Relaxed structures: MnCoNi6

In MnCoNi6, every Mn atom was replaced by Fe, Pd or Pt. Each began in the structure of MnCoNi6, and the atoms and the lattice relaxed within its symmetry.

FeCoNi6 (P4/mmm), spin-polarized, relaxed in PBE:
{"group": "P4/mmm", "cell": {"a": 3.529, "c": 7.078}, "sites": [["Co", "1b", 0, 0, 0.5], ["Fe", "1a", 0, 0, 0], ["Ni", "1c", 0.5, 0.5, 0], ["Ni", "1d", 0.5, 0.5, 0.5], ["Ni", "4i", 0, 0.5, 0.2511]]}

PdCoNi6 (P4/mmm), spin-polarized, relaxed in PBE:
{"group": "P4/mmm", "cell": {"a": 3.59, "c": 7.145}, "sites": [["Co", "1b", 0, 0, 0.5], ["Ni", "1c", 0.5, 0.5, 0], ["Ni", "1d", 0.5, 0.5, 0.5], ["Ni", "4i", 0, 0.5, 0.2621], ["Pd", "1a", 0, 0, 0]]}

PtCoNi6 (P4/mmm), spin-polarized, relaxed in PBE:
{"group": "P4/mmm", "cell": {"a": 3.6, "c": 7.145}, "sites": [["Co", "1b", 0, 0, 0.5], ["Ni", "1c", 0.5, 0.5, 0], ["Ni", "1d", 0.5, 0.5, 0.5], ["Ni", "4i", 0, 0.5, 0.262], ["Pt", "1a", 0, 0, 0]]}
